Hexagonal Y8CrIn3 from first principles

The starting structure is that of Y8CoIn3 (P63mc), with Co replaced by Cr.

VASP relaxed the atoms and the lattice in PBE, with PBE PAW potentials (Cr_pv, Y_sv, In_d), a 520 eV cutoff, Gaussian smearing of 0.1 eV and 3×3×4 k-points along the computed cell's own vectors. The spins are collinear and spin–orbit coupling is left out, so no moment has an orbital part. An atom's moment is the part within a sphere round it, so the atoms' moments needn't add up to the cell's. In a test, such moments on V to Ni lay typically 0.2 to 0.4 μB from measured ordered moments. In a test, a search of spin orders like the one below ended with antiparallel spins for three in four known antiferromagnets, and with parallel ones for seven in eight ferromagnets.

Computing times, on virtual CPUs of a shared server
Method | k-points | Work | Runs | Total CPU time
PBE (VASP) | 3×3×4 | 1 cell of 24 atoms, relaxed | 4 | 6.3 h
A total includes any relaxation, mostly from another method's geometry, and further runs for band edges, spin states, other properties or references, whose cells and meshes can differ.

The PBE formation energy is against the pure elements, each relaxed by the same method, and has no fitted corrections. In a test on known compounds, such values lay typically 0.05 eV per atom from measured enthalpies, and over 0.18 in one case of ten. It doesn't show whether the crystal is stable against other compounds.

Property | Method and value
Net spin moment of the 24-atom cell | PBE gives 5.80 μB
Formation energy | PBE gives −0.252 eV/atom
Volume | PBE gives 28.00 Å³ per atom

In PBE the state given has parallel spins, and no gap or one of under 0.1 eV. Its spins started with sizes of 3 μB on Cr. The crystal was first relaxed from a start with parallel spins, and one other pattern of signs was then tried at that geometry. The first state is the one given. The other had antiparallel spins that cancel, and lay 36 meV per atom of Cr above it. An order that wasn't tried may lie lower. The relaxation kept the symmetry of the atoms and their starting spins. Any distortions of under 0.02 Å were then averaged out.

The crystal is hexagonal (P63mc). Its 24-atom cell in JSON:
{"lattice_angstrom": [[10.5982, 0.0, 0.0], [-5.2991, 9.1783, 0.0], [0.0, 0.0, 6.9092]], "species": ["Cr", "Cr", "Y", "Y", "Y", "Y", "Y", "Y", "Y", "Y", "Y", "Y", "Y", "Y", "Y", "Y", "Y", "Y", "In", "In", "In", "In", "In", "In"], "fractional": [[0.6667, 0.3333, 0.1948], [0.3333, 0.6667, 0.6948], [0.5266, 0.0532, 0.9815], [0.5266, 0.4734, 0.9815], [0.9468, 0.4734, 0.9815], [0.4734, 0.9468, 0.4815], [0.4734, 0.5266, 0.4815], [0.0532, 0.5266, 0.4815], [0.1715, 0.3429, 0.7677], [0.1715, 0.8285, 0.7677], [0.6571, 0.8285, 0.7677], [0.8285, 0.6571, 0.2677], [0.8285, 0.1715, 0.2677], [0.3429, 0.1715, 0.2677], [0.6667, 0.3333, 0.6175], [0.3333, 0.6667, 0.1175], [0.0, 0.0, 0.9902], [0.0, 0.0, 0.4902], [0.8353, 0.6707, 0.7408], [0.8353, 0.1647, 0.7408], [0.3293, 0.1647, 0.7408], [0.1647, 0.3293, 0.2408], [0.1647, 0.8353, 0.2408], [0.6707, 0.8353, 0.2408]]}

Spin moments in μB, in the same order of atoms:
PBE: 3.14 3.14 −0.07 −0.07 −0.07 −0.07 −0.07 −0.07 −0.05 −0.05 −0.05 −0.05 −0.05 −0.05 0.03 0.03 −0.03 −0.03 0.01 0.01 0.01 0.01 0.01 0.01